Relaxed structures: Be2H3BO5

One point defect at a time was put into Be2H3BO5: H vacancy (site 1 of 3); Be vacancy (site 1 of 2); O vacancy (site 2 of 5). The perfect cell has 33 atoms. Its lattice was held, and the atoms relaxed.

A neutral H vacancy (site 1 of 3) in Be2H3BO5 (P1), 33-atom cell, spin-polarized, relaxed in r2SCAN+D3(BJ):
32
Lattice="2.2975 -3.6888 -5.204 -4.3149 0.1517 -5.2431 2.3081 3.9892 -5.283" pbc="T T T"
H -0.604 -0.22 -12.514
H 1.069 -0.202 -12.484
O 0.219 0.198 -12.091
Be -1.98 4.095 -10.533
Be 0.18 0.254 -10.441
B -2.024 1.558 -9.99
O -0.658 1.554 -9.989
B 2.384 1.551 -9.995
B 0.17 -2.284 -9.896
O 1.702 0.371 -9.941
O -0.512 -1.093 -9.84
Be -2.082 -0.994 -9.379
Be 2.381 -1.005 -9.402
Be 0.18 2.834 -9.397
O 2.34 -0.996 -7.802
O -2.18 -0.918 -7.753
O 0.156 2.873 -7.805
H 2.398 -1.906 -7.455
H 0.181 1.987 -7.414
H -2.309 -1.767 -7.299
H 0.996 -0.392 -7.283
H -0.671 -0.313 -7.285
O 0.163 0.066 -6.896
Be 0.086 0.114 -5.242
O 1.448 -2.439 -4.751
O -0.763 1.409 -4.789
O 1.612 2.592 -4.776
O -0.603 -1.251 -4.715
O -2.806 0.222 -4.655
O 1.605 0.223 -4.729
H -0.615 -0.51 -2.092
O 0.119 0.019 -1.658

A neutral H vacancy (site 1 of 3) in Be2H3BO5 (P1), 33-atom cell, spin-polarized, relaxed in rVV10:
32
Lattice="2.3139 -3.7287 -5.2881 -4.3595 0.1463 -5.3288 2.3242 4.0175 -5.358" pbc="T T T"
H -0.629 -0.221 -12.707
H 1.057 -0.203 -12.682
O 0.202 0.211 -12.281
Be -2.015 4.116 -10.699
Be 0.172 0.245 -10.609
B 0.163 -2.325 -10.065
O 1.707 0.354 -10.101
O -0.675 1.548 -10.14
B 2.393 1.547 -10.139
B -2.054 1.553 -10.142
O -0.526 -1.122 -10.024
Be -2.1 -1.021 -9.538
Be 2.393 -1.032 -9.546
Be 0.165 2.844 -9.544
O -2.15 -0.957 -7.894
O 2.359 -1.018 -7.93
O 0.125 2.888 -7.937
H 2.413 -1.938 -7.572
H 0.163 1.993 -7.535
H -2.293 -1.823 -7.444
H 1.005 -0.392 -7.382
H -0.676 -0.321 -7.385
O 0.165 0.069 -6.986
Be 0.084 0.104 -5.311
O -0.774 1.408 -4.852
O 1.453 -2.472 -4.802
O -0.616 -1.273 -4.787
O 1.614 0.212 -4.792
O 1.62 2.602 -4.847
O -2.838 0.212 -4.745
H -0.64 -0.488 -2.11
O 0.094 0.045 -1.663

A neutral Be vacancy (site 1 of 2) in Be2H3BO5 (P1), 33-atom cell, spin-polarized, relaxed in r2SCAN+D3(BJ):
32
Lattice="2.2975 -3.6888 -5.204 -4.3149 0.1517 -5.2431 2.3081 3.9892 -5.283" pbc="T T T"
H -0.599 -0.149 -12.556
H 1.082 -0.241 -12.549
O 0.244 0.223 -12.141
Be 0.226 0.253 -10.514
B 0.236 -2.285 -9.964
O 1.743 0.366 -10
B -1.986 1.491 -10.031
O -0.623 1.522 -10.021
O -0.444 -1.105 -9.902
B 2.4 1.545 -9.856
Be -1.957 -1.026 -9.387
Be 2.43 -0.966 -9.403
Be 0.158 2.805 -9.411
O -2.17 -1.068 -7.779
O 2.321 -0.903 -7.821
O 0.033 2.83 -7.827
H 2.299 -1.821 -7.454
H -2.082 -1.968 -7.403
H 0.1 1.958 -7.412
H -0.589 -0.381 -7.328
H 1.093 -0.377 -7.325
O 0.2 0.017 -6.901
Be 0.137 0.069 -5.249
O 1.67 0.13 -4.78
O -2.641 0.195 -4.757
O -0.681 1.398 -4.828
O 1.578 2.455 -4.802
O -0.576 -1.259 -4.66
O 1.443 -2.47 -4.308
H -0.968 -0.264 -1.961
H 0.59 -0.254 -1.738
O -0.197 0.318 -1.735

A neutral Be vacancy (site 1 of 2) in Be2H3BO5 (P1), 33-atom cell, spin-polarized, relaxed in rVV10:
32
Lattice="2.3139 -3.7287 -5.2881 -4.3595 0.1463 -5.3288 2.3242 4.0175 -5.358" pbc="T T T"
H -0.617 -0.165 -12.755
H 1.064 -0.231 -12.718
O 0.223 0.231 -12.328
Be 0.184 0.246 -10.667
B -2.031 1.531 -10.156
O -0.657 1.54 -10.169
B 0.187 -2.312 -10.11
O -0.503 -1.122 -10.095
O 1.71 0.35 -10.149
B 2.393 1.538 -10.111
Be -2.016 -1.042 -9.498
Be 2.4 -0.99 -9.542
Be 0.136 2.822 -9.522
O -2.074 -0.997 -7.881
O 2.326 -0.956 -7.937
O 0.091 2.823 -7.917
H 2.336 -1.869 -7.552
H -2.078 -1.914 -7.518
H 0.116 1.92 -7.528
H -0.691 -0.367 -7.39
H 1.005 -0.366 -7.4
H 1.483 3.578 -7.328
O 0.151 0.058 -6.987
Be 0.106 0.093 -5.323
O -0.733 1.417 -4.886
O -0.616 -1.266 -4.767
O -2.712 0.2 -4.75
O 1.641 0.173 -4.806
O 1.581 2.514 -4.8
O 1.419 -2.417 -4.628
H 0.809 -0.414 -1.919
O -0.024 0.137 -1.796

A neutral O vacancy (site 2 of 5) in Be2H3BO5 (P1), 33-atom cell, relaxed in r2SCAN+D3(BJ):
32
Lattice="2.2975 -3.6888 -5.204 -4.3149 0.1517 -5.2431 2.3081 3.9892 -5.283" pbc="T T T"
H -0.636 -0.206 -12.521
H 1.033 -0.155 -12.511
O 0.184 0.22 -12.1
Be 0.17 0.221 -10.447
O 1.696 0.346 -9.958
B 2.382 1.53 -9.981
B -2.015 1.57 -9.96
O -0.645 1.569 -9.975
B 0.076 -2.431 -9.939
O -0.524 -1.173 -9.903
Be -2.047 -1.007 -9.366
Be 2.344 -1.04 -9.404
Be 0.188 2.893 -9.434
O 0.127 2.982 -7.85
O -2.1 -0.953 -7.764
O 2.318 -1.007 -7.806
H 0.135 2.086 -7.476
H 2.349 -1.895 -7.413
H -2.078 -1.844 -7.38
H 0.996 -0.36 -7.288
H -0.664 -0.307 -7.295
H -3.347 -0.337 -7.247
O 0.168 0.097 -6.899
Be 0.087 0.106 -5.249
Be -4.227 0.158 -5.192
O -0.831 1.337 -4.782
O 1.445 -2.449 -4.695
O -0.604 -1.264 -4.722
O 1.609 0.234 -4.699
O 1.636 2.615 -4.724
H -0.712 -0.414 -1.995
O 0.127 -0.04 -1.589

A neutral O vacancy (site 2 of 5) in Be2H3BO5 (P1), 33-atom cell, relaxed in rVV10:
32
Lattice="2.3139 -3.7287 -5.2881 -4.3595 0.1463 -5.3288 2.3242 4.0175 -5.358" pbc="T T T"
H -0.653 -0.214 -12.712
H 1.029 -0.166 -12.7
O 0.174 0.219 -12.281
Be 0.165 0.209 -10.608
B 0.067 -2.465 -10.101
O -0.537 -1.197 -10.063
O 1.705 0.334 -10.117
B 2.398 1.528 -10.133
B -2.042 1.568 -10.118
O -0.659 1.565 -10.124
Be 2.359 -1.062 -9.551
Be 0.185 2.889 -9.569
Be -2.073 -1.03 -9.517
O 0.125 2.987 -7.975
O -2.125 -0.973 -7.9
O 2.336 -1.027 -7.939
H 0.127 2.081 -7.59
H -2.105 -1.876 -7.511
H 2.365 -1.925 -7.54
H 0.992 -0.364 -7.397
H -3.392 -0.339 -7.36
H -0.683 -0.313 -7.403
O 0.158 0.097 -6.999
Be 0.082 0.101 -5.327
Be -4.269 0.154 -5.277
O -0.845 1.34 -4.855
O 1.456 -2.479 -4.766
O -0.613 -1.284 -4.797
O 1.62 0.227 -4.777
O 1.65 2.63 -4.799
H -0.724 -0.418 -2.019
O 0.123 -0.032 -1.607
